Relaxed structures: PdAuBi8

Biaxial strain was applied to PdAuBi8 in the (100) plane. Positive strain is tensile. Indices refer to the conventional cell of the ordered crystal (C222). The atoms and the rest of the lattice relaxed, so that the only stress is the imposed one.

PdAuBi8 (C222), -1% biaxial strain in the (100) plane, relaxed in r2SCAN (VASP):
{"group": "C222", "cell": {"a": 6.739, "b": 12.732, "c": 6.756}, "sites": [["Au", "2c", 0, 0.5, 0.5], ["Bi", "8l", 0.1747, 0.1289, 0.6741], ["Bi", "8l", 0.1854, 0.3698, 0.158], ["Pd", "2a", 0, 0, 0]]}

PdAuBi8 (C222), -1% biaxial strain in the (100) plane, relaxed in PBEsol (VASP):
{"group": "C222", "cell": {"a": 6.732, "b": 12.47, "c": 6.676}, "sites": [["Au", "2c", 0, 0.5, 0.5], ["Bi", "8l", 0.1679, 0.1278, 0.6766], ["Bi", "8l", 0.1789, 0.3718, 0.1634], ["Pd", "2a", 0, 0, 0]]}

PdAuBi8 (C222), -2% biaxial strain in the (100) plane, relaxed in r2SCAN (VASP):
{"group": "C222", "cell": {"a": 6.814, "b": 12.603, "c": 6.688}, "sites": [["Au", "2c", 0, 0.5, 0.5], ["Bi", "8l", 0.1724, 0.1287, 0.6743], ["Bi", "8l", 0.1834, 0.3704, 0.1589], ["Pd", "2a", 0, 0, 0]]}

PdAuBi8 (C222), -2% biaxial strain in the (100) plane, relaxed in PBEsol (VASP):
{"group": "C222", "cell": {"a": 6.806, "b": 12.344, "c": 6.608}, "sites": [["Au", "2c", 0, 0.5, 0.5], ["Bi", "8l", 0.1656, 0.128, 0.6761], ["Bi", "8l", 0.1772, 0.3721, 0.1637], ["Pd", "2a", 0, 0, 0]]}

PdAuBi8 (C222), -3% biaxial strain in the (100) plane, relaxed in r2SCAN (VASP):
{"group": "C222", "cell": {"a": 6.895, "b": 12.475, "c": 6.62}, "sites": [["Au", "2c", 0, 0.5, 0.5], ["Bi", "8l", 0.1696, 0.1286, 0.6745], ["Bi", "8l", 0.1814, 0.3709, 0.1601], ["Pd", "2a", 0, 0, 0]]}

PdAuBi8 (C222), -3% biaxial strain in the (100) plane, relaxed in PBEsol (VASP):
{"group": "C222", "cell": {"a": 6.883, "b": 12.218, "c": 6.541}, "sites": [["Au", "2c", 0, 0.5, 0.5], ["Bi", "8l", 0.1638, 0.1283, 0.6756], ["Bi", "8l", 0.1758, 0.3723, 0.1638], ["Pd", "2a", 0, 0, 0]]}

PdAuBi8 (C222), -3% biaxial strain in the (100) plane, other dimensions held, relaxed in r2SCAN (VASP):
{"group": "C222", "cell": {"a": 6.668, "b": 12.475, "c": 6.62}, "sites": [["Au", "2c", 0, 0.5, 0.5], ["Bi", "8l", 0.1705, 0.1298, 0.6731], ["Bi", "8l", 0.1808, 0.3697, 0.1599], ["Pd", "2a", 0, 0, 0]]}

PdAuBi8 (C222), -3% biaxial strain in the (100) plane, other dimensions held, relaxed in PBEsol (VASP):
{"group": "C222", "cell": {"a": 6.657, "b": 12.218, "c": 6.541}, "sites": [["Au", "2c", 0, 0.5, 0.5], ["Bi", "8l", 0.1644, 0.1292, 0.6755], ["Bi", "8l", 0.175, 0.3712, 0.164], ["Pd", "2a", 0, 0, 0]]}
